Relaxed structures: SnGeSb4Te8

Sheets with different numbers of (001) layers were taken from layered SnGeSb4Te8, stacked as in the bulk. Indices refer to the conventional cell of the ordered crystal (P2/m). On the hexagonal axes of the simpler crystal in which Ge and Sn aren't told apart, (001) is of the type {0001}. Each sheet stands free in vacuum, and its atoms and in-plane lattice relaxed.

A sheet of SnGeSb4Te8 (P2/m), 2 layers, relaxed in rev-vdW-DF2 (VASP):
28
Lattice="4.3139 0 0 0 7.49 0 0 0 37.7513" pbc="T T F"
Te 2.157 3.797 6.481
Te 0 7.476 6.523
Sb 0 2.537 8.163
Sb 2.157 6.255 8.207
Te 2.157 1.335 10.163
Te 0 4.926 10.231
Sn 0 0.025 11.991
Ge 2.157 3.769 11.979
Te 0 2.583 13.76
Te 2.157 6.174 13.82
Sb 2.157 1.272 15.766
Sb 0 4.992 15.816
Te 0 0.03 17.477
Te 2.157 3.724 17.524
Te 2.157 6.247 20.227
Te 0 2.451 20.274
Sb 0 4.979 21.935
Sb 2.157 1.209 21.985
Te 2.157 3.797 23.931
Te 0 7.388 23.991
Sn 0 2.456 25.761
Ge 2.157 6.202 25.772
Te 0 5.045 27.52
Te 2.157 1.146 27.588
Sb 2.157 3.716 29.544
Sb 0 7.434 29.588
Te 0 2.495 31.229
Te 2.157 6.174 31.27
